Relaxed structures: Ge4C

Films of Ge4C with (110) faces were cut to different thicknesses. Each has the bulk's composition, and bare surfaces. The in-plane lattice was held at the bulk's, and all atoms relaxed.

Ge4C (C2/m), relaxed in PBEsol:
{"group": "C2/m", "cell": {"a": 19.179, "b": 3.672, "c": 5.282, "beta": 105.45}, "sites": [["C", "4i", 0.1503, 0.5, 0.5503], ["Ge", "4i", 0.0581, 0, 0.957], ["Ge", "4i", 0.0597, 0.5, 0.6685], ["Ge", "4i", 0.1563, 0, 0.3549], ["Ge", "4i", 0.2414, 0.5, 0.8456]]}

The (110) surface of Ge4C (C2/m), 3.6 Å film, relaxed in PBEsol:
10
Lattice="5.2809 0.0005 0 -2.556 9.4254 0 0 0 16.172" pbc="T T F"
Ge -0.377 6.017 6.771
Ge 0.321 9.1 6.929
C 0.928 7.321 7.375
Ge 4.416 1.525 7.778
Ge 2.742 6.981 7.944
Ge -0.017 3.877 8.228
Ge -1.691 9.333 8.394
C 1.798 3.536 8.797
Ge 2.404 1.758 9.243
Ge 3.102 4.84 9.401

The (110) surface of Ge4C (C2/m), 3.6 Å film, relaxed in r2SCAN:
10
Lattice="5.2762 -0.0018 0 -2.5579 9.4406 0 0 0 16.172" pbc="T T F"
Ge -0.372 6.027 6.778
Ge 0.316 9.127 6.885
C 0.919 7.347 7.364
Ge 4.396 1.518 7.81
Ge 2.73 6.999 7.95
Ge -0.012 3.873 8.222
Ge -1.678 9.355 8.362
C 1.799 3.526 8.808
Ge 2.402 1.746 9.286
Ge 3.09 4.845 9.393

The (110) surface of Ge4C (C2/m), 7.2 Å film, relaxed in PBEsol:
20
Lattice="5.2809 0.0005 0 -2.556 9.4254 0 0 0 19.7753" pbc="T T F"
Ge 0.109 9.131 6.263
Ge 4.703 1.286 7.248
Ge 0.913 3.597 7.27
C -0.048 7.778 7.702
Ge -0.324 5.809 8.102
Ge -1.564 9.025 8.451
Ge 1.558 7.769 8.928
C 1.925 3.524 9.001
Ge 2.698 5.446 9.087
Ge 3.234 2.004 9.185
Ge 2.048 0.143 10.59
Ge 0.027 6.127 10.688
Ge 1.167 3.804 10.848
C 0.801 8.049 10.774
Ge 4.29 2.548 11.324
Ge 3.049 5.764 11.674
C 2.773 3.795 12.073
Ge 0.579 0.861 12.527
Ge 1.813 7.976 12.505
Ge 2.616 2.442 13.512

The (110) surface of Ge4C (C2/m), 7.2 Å film, relaxed in r2SCAN:
20
Lattice="5.2762 -0.0018 0 -2.5579 9.4406 0 0 0 19.7753" pbc="T T F"
Ge 0.117 9.101 6.23
Ge 4.661 1.341 7.275
Ge 0.98 3.608 7.262
C -0.026 7.773 7.673
Ge -0.34 5.806 8.049
Ge -1.599 9.038 8.397
Ge 1.564 7.747 8.92
C 1.947 3.545 9.031
Ge 2.727 5.461 9.11
Ge 3.252 2.022 9.255
Ge 2.024 0.127 10.521
Ge -0.009 6.128 10.665
C 0.771 8.044 10.744
Ge 1.154 3.842 10.855
Ge 4.317 2.551 11.379
Ge 3.058 5.783 11.727
C 2.744 3.816 12.103
Ge 0.614 0.808 12.501
Ge 1.738 7.981 12.514
Ge 2.601 2.488 13.545

The (110) surface of Ge4C (C2/m), 10.8 Å film, relaxed in PBEsol:
30
Lattice="5.2809 0.0005 0 -2.556 9.4254 0 0 0 23.3787" pbc="T T F"
Ge -0.11 9.037 6.706
Ge 4.282 1.711 7.268
C 0.319 7.393 7.538
Ge 1.281 3.431 7.564
Ge -0.21 5.564 7.6
Ge -2.083 9.374 8.266
Ge 1.726 7.494 8.896
Ge 3.083 5.431 9.002
Ge 3.303 2.118 9.535
C 2.118 3.744 9.465
Ge 2.05 0.063 10.153
C 0.563 7.847 10.533
Ge -0.438 6.116 10.748
Ge 1.116 4.216 11.127
Ge -0.516 2.465 11.41
Ge 0.517 0.398 11.969
Ge 1.61 8.073 12.252
Ge 3.163 6.172 12.63
C 2.162 4.442 12.845
Ge 3.232 2.801 13.226
Ge 1.978 0.745 13.843
C 0.608 8.545 13.914
Ge -0.357 6.858 14.377
Ge 1 4.795 14.483
Ge -0.472 2.915 15.112
C 2.407 4.895 15.841
Ge 2.936 6.725 15.779
Ge 1.445 8.857 15.815
Ge 1 1.152 16.111
Ge 2.836 3.251 16.672

The (110) surface of Ge4C (C2/m), 10.8 Å film, relaxed in r2SCAN:
30
Lattice="5.2762 -0.0018 0 -2.5579 9.4406 0 0 0 23.3787" pbc="T T F"
Ge -0.077 9.008 6.523
Ge 4.384 1.662 7.314
Ge 1.247 3.476 7.483
Ge -0.271 5.599 7.544
C 0.296 7.423 7.511
Ge -1.998 9.297 8.245
Ge 1.713 7.506 8.885
Ge 3.079 5.452 9.003
C 2.106 3.758 9.419
Ge 3.293 2.113 9.515
Ge 2.043 0.055 10.159
C 0.571 7.857 10.545
Ge -0.443 6.128 10.755
Ge 1.091 4.207 11.103
Ge -0.533 2.455 11.399
Ge 0.533 0.412 11.98
Ge 1.626 8.099 12.276
Ge 3.161 6.178 12.623
C 2.147 4.449 12.833
Ge 3.233 2.81 13.219
Ge 1.983 0.753 13.864
C 0.612 8.548 13.96
Ge -0.361 6.854 14.375
Ge 1.005 4.799 14.494
Ge -0.561 3.011 15.134
Ge 2.989 6.707 15.834
C 2.422 4.883 15.868
Ge 1.471 8.83 15.896
Ge 0.892 1.203 16.065
Ge 2.795 3.298 16.855

The (110) surface of Ge4C (C2/m), 14.4 Å film, relaxed in PBEsol:
40
Lattice="5.2809 0.0005 0 -2.556 9.4254 0 0 0 26.9821" pbc="T T F"
Ge -0.162 9.039 7.041
Ge 4.067 1.742 7.218
C 0.419 7.345 7.579
Ge 1.25 3.416 7.746
Ge -0.188 5.558 7.689
Ge 0.341 0.068 8.268
Ge 3.07 5.428 9.019
Ge 1.772 7.507 8.95
Ge 3.306 2.163 9.581
C 2.111 3.775 9.601
Ge 2.064 0.079 10.116
C 0.572 7.861 10.577
Ge -0.43 6.131 10.73
Ge 1.095 4.265 11.251
Ge -0.516 2.489 11.445
Ge 0.506 0.391 11.92
Ge 1.616 8.062 12.314
Ge 3.214 6.186 12.603
C 2.163 4.516 12.969
Ge 3.241 2.861 13.251
Ge 2.041 0.718 13.731
C 0.563 8.488 14.013
Ge -0.488 6.819 14.379
Ge 1.11 4.942 14.668
Ge -0.505 3.188 15.062
Ge 0.517 1.09 15.538
Ge 1.631 8.739 15.731
Ge 3.156 6.874 16.252
C 2.154 5.143 16.405
Ge 3.218 3.5 16.866
Ge 1.976 1.416 17.401
C 0.615 9.229 17.381
Ge 0.954 5.497 18.032
Ge -0.344 7.576 17.963
Ge -0.34 3.51 18.714
Ge 4.032 0.163 19.236
Ge 2.914 7.446 19.294
C 2.307 5.66 19.403
Ge 1.215 1.837 19.764
Ge 2.888 3.966 19.941
